Relaxed structures: SnSi3Ge4

One point defect at a time was put into SnSi3Ge4: Ge vacancy (next to 2 Si and 2 Sn); Ge vacancy (next to 4 Si); Sn-on-Ge antisite (next to 4 Si). The perfect cell has 32 atoms. Its lattice was held, and the atoms relaxed.

SnSi3Ge4 (Pmm2), relaxed in PBEsol (GPAW):
{"group": "Pmm2", "cell": {"a": 4.022, "b": 8.055, "c": 5.675}, "sites": [["Ge", "1c", 0.5, 0, 0.7145], ["Ge", "1d", 0.5, 0.5, 0.7603], ["Ge", "2g", 0, 0.2666, 0.2617], ["Si", "1b", 0, 0.5, 0.0013], ["Si", "2h", 0.5, 0.2594, 0.5002], ["Sn", "1a", 0, 0, 0.0001]]}

SnSi3Ge4 (Pmm2), relaxed in optB86b-vdW (VASP):
{"group": "Pmm2", "cell": {"a": 4.056, "b": 8.128, "c": 5.728}, "sites": [["Ge", "1c", 0.5, 0, 0.7134], ["Ge", "1d", 0.5, 0.5, 0.7608], ["Ge", "2g", 0, 0.2671, 0.2619], ["Si", "1b", 0, 0.5, 0.0015], ["Si", "2h", 0.5, 0.2597, 0.5002], ["Sn", "1a", 0, 0, 0]]}

A neutral Ge vacancy (next to 2 Si and 2 Sn) in SnSi3Ge4 (Pmm2), 32-atom cell, relaxed in PBEsol (GPAW):
{"group": "Fmm2", "cell": {"a": 16.088, "b": 16.11, "c": 11.349}, "sites": [["Ge", "4a", 0, 0, 0.5158], ["Ge", "8b", 0.25, 0.25, 0.4947], ["Ge", "8c", 0, 0.2474, 0.4946], ["Ge", "8d", 0.2418, 0, 0.018], ["Ge", "16e", 0.1215, 0.1328, 0.2365], ["Ge", "16e", 0.1224, 0.1291, 0.7504], ["Si", "8c", 0, 0.1241, 0.1043], ["Si", "8c", 0, 0.1284, 0.6263], ["Si", "16e", 0.1238, 0.249, 0.3722], ["Si", "16e", 0.2494, 0.1287, 0.628], ["Sn", "8d", 0.0954, 0, 0.9004], ["Sn", "8d", 0.1294, 0, 0.3703]]}

A neutral Ge vacancy (next to 2 Si and 2 Sn) in SnSi3Ge4 (Pmm2), 32-atom cell, relaxed in PBE (CP2K):
{"group": "Fmm2", "cell": {"a": 16.27, "b": 16.297, "c": 11.486}, "sites": [["Ge", "4a", 0, 0, 0.5172], ["Ge", "8b", 0.25, 0.25, 0.4947], ["Ge", "8c", 0, 0.2471, 0.4942], ["Ge", "8d", 0.2421, 0, 0.019], ["Ge", "16e", 0.1219, 0.1337, 0.2371], ["Ge", "16e", 0.1225, 0.1302, 0.7492], ["Si", "8c", 0, 0.1262, 0.1067], ["Si", "8c", 0, 0.1287, 0.626], ["Si", "16e", 0.1239, 0.2492, 0.3724], ["Si", "16e", 0.2496, 0.1289, 0.6278], ["Sn", "8d", 0.0967, 0, 0.8981], ["Sn", "8d", 0.129, 0, 0.3704]]}

A neutral Ge vacancy (next to 4 Si) in SnSi3Ge4 (Pmm2), 32-atom cell, relaxed in PBEsol (GPAW):
{"group": "Fmm2", "cell": {"a": 16.088, "b": 16.11, "c": 11.349}, "sites": [["Ge", "4a", 0, 0, 0.2446], ["Ge", "8b", 0.25, 0.25, 0.2698], ["Ge", "8c", 0, 0.249, 0.7723], ["Ge", "8d", 0.2494, 0, 0.7412], ["Ge", "16e", 0.1197, 0.1137, 0.9818], ["Ge", "16e", 0.1231, 0.1096, 0.5066], ["Si", "8c", 0, 0.1034, 0.8399], ["Si", "8c", 0, 0.1189, 0.3805], ["Si", "8d", 0.1072, 0, 0.6599], ["Si", "8d", 0.1243, 0, 0.1198], ["Si", "16e", 0.2473, 0.1176, 0.3779], ["Sn", "16e", 0.1229, 0.2476, 0.1198]]}

A neutral Ge vacancy (next to 4 Si) in SnSi3Ge4 (Pmm2), 32-atom cell, relaxed in PBE (CP2K):
{"group": "Fmm2", "cell": {"a": 16.27, "b": 16.297, "c": 11.486}, "sites": [["Ge", "4a", 0, 0, 0.2433], ["Ge", "8b", 0.25, 0.25, 0.2695], ["Ge", "8c", 0, 0.2479, 0.2695], ["Ge", "8d", 0.2495, 0, 0.7412], ["Ge", "16e", 0.1239, 0.115, 0.9887], ["Ge", "16e", 0.1241, 0.1116, 0.4992], ["Si", "8c", 0, 0.1177, 0.3778], ["Si", "8c", 0, 0.1189, 0.8651], ["Si", "8d", 0.1153, 0, 0.6416], ["Si", "8d", 0.1243, 0, 0.1215], ["Si", "16e", 0.2487, 0.1186, 0.3746], ["Sn", "16e", 0.1241, 0.2495, 0.6224]]}

A neutral Sn-on-Ge antisite (next to 4 Si) in SnSi3Ge4 (Pmm2), 32-atom cell, relaxed in PBEsol (GPAW):
{"group": "Fmm2", "cell": {"a": 16.088, "b": 16.11, "c": 11.349}, "sites": [["Ge", "4a", 0, 0, 0.2443], ["Ge", "8b", 0.25, 0.25, 0.2677], ["Ge", "8c", 0, 0.2478, 0.2681], ["Ge", "8d", 0.2478, 0, 0.2448], ["Ge", "16e", 0.1259, 0.1179, 0.9962], ["Ge", "16e", 0.1261, 0.1175, 0.492], ["Si", "8c", 0, 0.1189, 0.3748], ["Si", "8c", 0, 0.1265, 0.8815], ["Si", "8d", 0.124, 0, 0.1242], ["Si", "8d", 0.1318, 0, 0.6182], ["Si", "16e", 0.2495, 0.1209, 0.8738], ["Sn", "4a", 0, 0, 0.7442], ["Sn", "16e", 0.1254, 0.2492, 0.6261]]}

A neutral Sn-on-Ge antisite (next to 4 Si) in SnSi3Ge4 (Pmm2), 32-atom cell, relaxed in optB86b-vdW (VASP):
{"group": "Fmm2", "cell": {"a": 16.226, "b": 16.256, "c": 11.456}, "sites": [["Ge", "4a", 0, 0, 0.2441], ["Ge", "8b", 0.25, 0.25, 0.2683], ["Ge", "8c", 0, 0.2477, 0.2687], ["Ge", "8d", 0.2478, 0, 0.2445], ["Ge", "16e", 0.1259, 0.1177, 0.9962], ["Ge", "16e", 0.1261, 0.1172, 0.4919], ["Si", "8c", 0, 0.1188, 0.3747], ["Si", "8c", 0, 0.1265, 0.8816], ["Si", "8d", 0.124, 0, 0.1241], ["Si", "8d", 0.1318, 0, 0.6181], ["Si", "16e", 0.2495, 0.1208, 0.8738], ["Sn", "4a", 0, 0, 0.744], ["Sn", "16e", 0.1254, 0.2492, 0.6262]]}

A neutral Sn-on-Ge antisite (next to 4 Si) in SnSi3Ge4 (Pmm2), 32-atom cell, relaxed in PBE (CP2K):
{"group": "Fmm2", "cell": {"a": 16.27, "b": 16.297, "c": 11.486}, "sites": [["Ge", "4a", 0, 0, 0.244], ["Ge", "8b", 0.25, 0.25, 0.2685], ["Ge", "8c", 0, 0.2477, 0.2691], ["Ge", "8d", 0.2478, 0, 0.2442], ["Ge", "16e", 0.1258, 0.1176, 0.9961], ["Ge", "16e", 0.1262, 0.117, 0.4917], ["Si", "8c", 0, 0.1188, 0.3747], ["Si", "8c", 0, 0.1266, 0.8817], ["Si", "8d", 0.1239, 0, 0.1239], ["Si", "8d", 0.132, 0, 0.6176], ["Si", "16e", 0.2495, 0.1208, 0.8738], ["Sn", "4a", 0, 0, 0.7439], ["Sn", "16e", 0.1255, 0.2492, 0.6265]]}
